Tetragonal Pb2MnNSb from first principles

This crystal was built from Sr2CaNAs (P4/mmm) by replacing Sr by Pb, then replacing As by Sb, then replacing Ca by Mn.

VASP relaxed the cell in r2SCAN, with PBE PAW potentials (N, Mn_pv, Sb, Pb_d), a 520 eV cutoff, Gaussian smearing of 0.1 eV. That geometry also served for the hybrid HSE06 (VASP). A copy was also relaxed with PBEsol (VASP).

Computing times, on virtual CPUs of a shared Intel Xeon server
Method | k-points | One run
r2SCAN (VASP) | 8×8×8 | not given
r2SCAN (GPAW) | 8×8×8 | 7 min on 8 CPUs
PBEsol (VASP) | 8×8×8 | not given
SCAN (VASP) | 8×8×8 | not given
HSE06 (VASP) | 8×8×8 | not given
PBEsol+DMFT (w2dynamics) | 10×8×8 | not given
One run is the wall time to compute the 5-atom cell from scratch, at fixed geometry with those k-points, plus any analysis of its bands, orbitals and charges, which differs between methods. HSE06 (VASP) takes its exact exchange from every second k-point along each axis. DMFT's k-points and times are for primitive cells, which can have fewer atoms, and one run covers its bands and all the iterations of its loop.

The cell's proportions changed by 40% as it relaxed. A machine-learned potential finds that this structure, once disturbed, distorts and gains at least 24 meV per atom. r2SCAN tends to overstate a metal's moments. The formation energy's elemental references include antiferromagnetic fcc Mn. HSE06 tends to make a metal's bands too wide and its moments too large, so a GGA is often nearer to measurement. The density of states is a broadened average over interpolated bands, and can be 20% or more from the value at the Fermi level itself. Bulk Pb2MnNSb was computed with parallel spins. At its relaxed geometry under PBEsol, the lower of two antiparallel starts ends about 245 meV per magnetic atom lower, so the moment, gap and stability given are not the ground state's.

The crystal is tetragonal (P4/mmm). Its primitive cell in fractional coordinates:
a, b, c = 5.465, 5.465, 3.865 Å; α, β, γ = 90°, 90°, 90°
N 0 0 0.5
Mn 0 0 0
Sb 0.5 0.5 0
Pb 0 0.5 0.5
Pb 0.5 0 0.5

Formation energy (eV/atom): r2SCAN gives 0.117, PBEsol gives 0.229
Spin moment per atom (μB): r2SCAN gives 0.88, HSE06 gives 0.94, PBEsol gives 0.73
Volume per atom (Å³): r2SCAN gives 23.08, PBEsol gives 22.07
Density of states at E_F (states/eV per atom): r2SCAN gives 0.42, HSE06 gives 0.28, PBEsol gives 0.64

It has no band gap in r2SCAN. It has none in HSE06 either. OFR2 in the program VASP has no result, as it failed a test of convergence. Dynamical mean-field theory (PBEsol+DMFT in w2dynamics; U = 6.8 eV and J = 0.76 eV on Mn d; a static U of 6 eV on N p and 2 eV on Sb p) describes the paramagnet at 600 K. Such results depend on U and J, and some true Mott insulators stay metals. The paramagnet is a bad metal, in which d electrons of Mn scatter too strongly to form quasiparticles, so it has no mass enhancement. It has unscreened d moments of up to 4.1 μB.

At 0 K, the machine-learned potential PET-OMat-S finds it unstable, with imaginary vibration at the zone centre (down to 124i cm⁻¹). In r2SCAN it is unstable against its elements.